Relaxed structures: ScPtCuAl

In ScPtCuAl, every Cu atom was replaced by Ag or Au. Each began in the structure of ScPtCuAl, and the atoms and the lattice relaxed within its symmetry.

ScPtCuAl (F-43m), relaxed in HSE06:
{"group": "F-43m", "cell": {"a": 6.284}, "sites": [["Al", "4b", 0, 0, 0.5], ["Cu", "4d", 0.25, 0.25, 0.75], ["Pt", "4c", 0.25, 0.25, 0.25], ["Sc", "4a", 0, 0, 0]]}

ScPtCuAl (F-43m), relaxed in HSEsol+SOC:
{"group": "F-43m", "cell": {"a": 6.228}, "sites": [["Al", "4b", 0, 0, 0.5], ["Cu", "4d", 0.25, 0.25, 0.75], ["Pt", "4c", 0.25, 0.25, 0.25], ["Sc", "4a", 0, 0, 0]]}

ScPtAgAl (F-43m), relaxed in PBEsol:
{"group": "F-43m", "cell": {"a": 6.4}, "sites": [["Ag", "4d", 0.25, 0.25, 0.75], ["Al", "4b", 0, 0, 0.5], ["Pt", "4c", 0.25, 0.25, 0.25], ["Sc", "4a", 0, 0, 0]]}

ScPtAgAl (F-43m), relaxed in r2SCAN+D3(BJ)-ATM:
{"group": "F-43m", "cell": {"a": 6.417}, "sites": [["Ag", "4d", 0.25, 0.25, 0.75], ["Al", "4b", 0, 0, 0.5], ["Pt", "4c", 0.25, 0.25, 0.25], ["Sc", "4a", 0, 0, 0]]}

ScPtAgAl (F-43m), relaxed in HSE06:
{"group": "F-43m", "cell": {"a": 6.448}, "sites": [["Ag", "4d", 0.25, 0.25, 0.75], ["Al", "4b", 0, 0, 0.5], ["Pt", "4c", 0.25, 0.25, 0.25], ["Sc", "4a", 0, 0, 0]]}

ScPtAgAl (F-43m), relaxed in HSEsol+SOC:
{"group": "F-43m", "cell": {"a": 6.39}, "sites": [["Ag", "4d", 0.25, 0.25, 0.75], ["Al", "4b", 0, 0, 0.5], ["Pt", "4c", 0.25, 0.25, 0.25], ["Sc", "4a", 0, 0, 0]]}

ScPtAuAl (F-43m), unstable to distortion according to a learned potential, relaxed in PBEsol:
{"group": "F-43m", "cell": {"a": 6.415}, "sites": [["Al", "4b", 0, 0, 0.5], ["Au", "4d", 0.25, 0.25, 0.75], ["Pt", "4c", 0.25, 0.25, 0.25], ["Sc", "4a", 0, 0, 0]]}

ScPtAuAl (F-43m), unstable to distortion according to a learned potential, relaxed in r2SCAN+D3(BJ)-ATM:
{"group": "F-43m", "cell": {"a": 6.431}, "sites": [["Al", "4b", 0, 0, 0.5], ["Au", "4d", 0.25, 0.25, 0.75], ["Pt", "4c", 0.25, 0.25, 0.25], ["Sc", "4a", 0, 0, 0]]}

ScPtAuAl (F-43m), unstable to distortion according to a learned potential, relaxed in HSE06:
{"group": "F-43m", "cell": {"a": 6.454}, "sites": [["Al", "4b", 0, 0, 0.5], ["Au", "4d", 0.25, 0.25, 0.75], ["Pt", "4c", 0.25, 0.25, 0.25], ["Sc", "4a", 0, 0, 0]]}

ScPtAuAl (F-43m), unstable to distortion according to a learned potential, relaxed in HSEsol+SOC:
{"group": "F-43m", "cell": {"a": 6.395}, "sites": [["Al", "4b", 0, 0, 0.5], ["Au", "4d", 0.25, 0.25, 0.75], ["Pt", "4c", 0.25, 0.25, 0.25], ["Sc", "4a", 0, 0, 0]]}

ScPtAgAl (F-43m), held on the lattice of ScPtCuAl, relaxed in r2SCAN:
{"group": "F-43m", "cell": {"a": 6.265}, "sites": [["Ag", "4d", 0.25, 0.25, 0.75], ["Al", "4b", 0, 0, 0.5], ["Pt", "4c", 0.25, 0.25, 0.25], ["Sc", "4a", 0, 0, 0]]}

ScPtAgAl (F-43m), held on the lattice of ScPtCuAl, relaxed in PBEsol:
{"group": "F-43m", "cell": {"a": 6.234}, "sites": [["Ag", "4d", 0.25, 0.25, 0.75], ["Al", "4b", 0, 0, 0.5], ["Pt", "4c", 0.25, 0.25, 0.25], ["Sc", "4a", 0, 0, 0]]}

ScPtAgAl (F-43m), held on the lattice of ScPtCuAl, relaxed in r2SCAN+D3(BJ)-ATM:
{"group": "F-43m", "cell": {"a": 6.244}, "sites": [["Ag", "4d", 0.25, 0.25, 0.75], ["Al", "4b", 0, 0, 0.5], ["Pt", "4c", 0.25, 0.25, 0.25], ["Sc", "4a", 0, 0, 0]]}

ScPtAgAl (F-43m), held on the lattice of ScPtCuAl, relaxed in HSE06:
{"group": "F-43m", "cell": {"a": 6.284}, "sites": [["Ag", "4d", 0.25, 0.25, 0.75], ["Al", "4b", 0, 0, 0.5], ["Pt", "4c", 0.25, 0.25, 0.25], ["Sc", "4a", 0, 0, 0]]}

ScPtAgAl (F-43m), held on the lattice of ScPtCuAl, relaxed in HSEsol+SOC:
{"group": "F-43m", "cell": {"a": 6.228}, "sites": [["Ag", "4d", 0.25, 0.25, 0.75], ["Al", "4b", 0, 0, 0.5], ["Pt", "4c", 0.25, 0.25, 0.25], ["Sc", "4a", 0, 0, 0]]}
